Relaxed structures: BaCu2As2

The outermost plane of As on both faces of a (101) film of BaCu2As2 was replaced by P, Sb or Bi. The film has 10 atoms in its cell. They relaxed, at the in-plane lattice that an earlier step gave it.

A (101) film of BaCu2As2, about 8 Å thick (on the ordered crystal's own axes), relaxed in PBEsol (VASP):
10
Lattice="4.2083 0 0 -2.1042 5.9836 0 0 0 19.784" pbc="T T F"
As 0 4.947 6.555
Cu 2.104 4.258 7.281
Ba 0 1.51 7.584
Cu 0 4.805 8.99
As 2.104 3.458 9.496
As 2.104 0.928 10.288
Cu 2.104 5.565 10.794
Ba 0 2.876 12.2
Cu 2.104 0.128 12.503
As 2.104 5.423 13.229

A (101) film of BaCu2As2, about 8 Å thick (on the ordered crystal's own axes), relaxed in optB88-vdW (SIESTA):
10
Lattice="4.2083 0 0 -2.1042 5.9836 0 0 0 19.784" pbc="T T F"
As 0 4.966 6.359
Cu 2.104 4.209 7.196
Ba 0 1.495 7.502
Cu 0 4.797 8.877
As 2.104 3.455 9.516
As 2.104 0.931 10.268
Cu 2.104 5.573 10.907
Ba 0 2.891 12.282
Cu 2.104 0.177 12.588
As 2.104 5.404 13.425

A (101) film of BaCu2As2, about 8 Å thick (on the ordered crystal's own axes), with P for the outermost As, relaxed in PBEsol (VASP):
10
Lattice="4.2083 0 0 -2.1042 5.9836 0 0 0 19.6756" pbc="T T F"
P 0 4.893 6.691
Cu 2.104 4.271 7.091
Ba 0 1.476 7.563
Cu 0 4.849 9.003
As 2.104 3.446 9.364
As 2.104 0.94 10.311
Cu 2.104 5.521 10.673
Ba 0 2.91 12.113
Cu 2.104 0.115 12.585
P 2.104 5.477 12.984

A (101) film of BaCu2As2, about 8 Å thick (on the ordered crystal's own axes), with P for the outermost As, relaxed in optB88-vdW (SIESTA):
10
Lattice="4.2083 0 0 -2.1042 5.9836 0 0 0 19.6756" pbc="T T F"
P 0 4.939 6.54
Cu 2.104 4.215 6.962
Ba 0 1.459 7.485
Cu 0 4.855 8.919
As 2.104 3.431 9.354
As 2.104 0.955 10.321
Cu 2.104 5.514 10.757
Ba 0 2.927 12.191
Cu 2.104 0.171 12.714
P 2.104 5.43 13.135

A (101) film of BaCu2As2, about 8 Å thick (on the ordered crystal's own axes), with Sb for the outermost As, relaxed in PBEsol (VASP):
10
Lattice="4.2083 0 0 -2.1042 5.9836 0 0 0 19.6756" pbc="T T F"
Sb 0 4.809 6.159
Cu 2.104 4.119 7.382
Ba 0 1.42 7.514
Cu 0 4.544 8.804
As 2.104 3.521 9.665
As 2.104 0.865 10.01
Cu 2.104 5.825 10.872
Ba 0 2.966 12.161
Cu 2.104 0.267 12.294
Sb 2.104 5.561 13.517

A (101) film of BaCu2As2, about 8 Å thick (on the ordered crystal's own axes), with Sb for the outermost As, relaxed in optB88-vdW (SIESTA):
10
Lattice="4.2083 0 0 -2.1042 5.9836 0 0 0 19.6756" pbc="T T F"
Sb 0 4.736 5.932
Cu 2.104 4.038 7.304
Ba 0 1.34 7.44
Cu 0 4.492 8.696
As 2.104 3.531 9.691
As 2.104 0.855 9.985
Cu 2.104 5.878 10.98
Ba 0 3.046 12.236
Cu 2.104 0.348 12.371
Sb 2.104 5.633 13.743

A (101) film of BaCu2As2, about 8 Å thick (on the ordered crystal's own axes), with Bi for the outermost As, relaxed in PBEsol (VASP):
10
Lattice="4.2083 0 0 -2.1042 5.9836 0 0 0 19.6756" pbc="T T F"
Bi 0 4.772 5.989
Cu 2.104 4.085 7.396
Ba 0 1.397 7.55
Cu 0 4.508 8.764
As 2.104 3.548 9.685
As 2.104 0.838 9.99
Cu 2.104 5.861 10.911
Ba 0 2.989 12.125
Cu 2.104 0.301 12.28
Bi 2.104 5.597 13.686

A (101) film of BaCu2As2, about 8 Å thick (on the ordered crystal's own axes), with Bi for the outermost As, relaxed in optB88-vdW (SIESTA):
10
Lattice="4.2083 0 0 -2.1042 5.9836 0 0 0 19.6756" pbc="T T F"
Bi 0 4.753 5.753
Cu 2.104 4.057 7.304
Ba 0 1.367 7.479
Cu 0 4.525 8.663
As 2.104 3.54 9.683
As 2.104 0.846 9.992
Cu 2.104 5.844 11.013
Ba 0 3.019 12.196
Cu 2.104 0.329 12.371
Bi 2.104 5.617 13.923
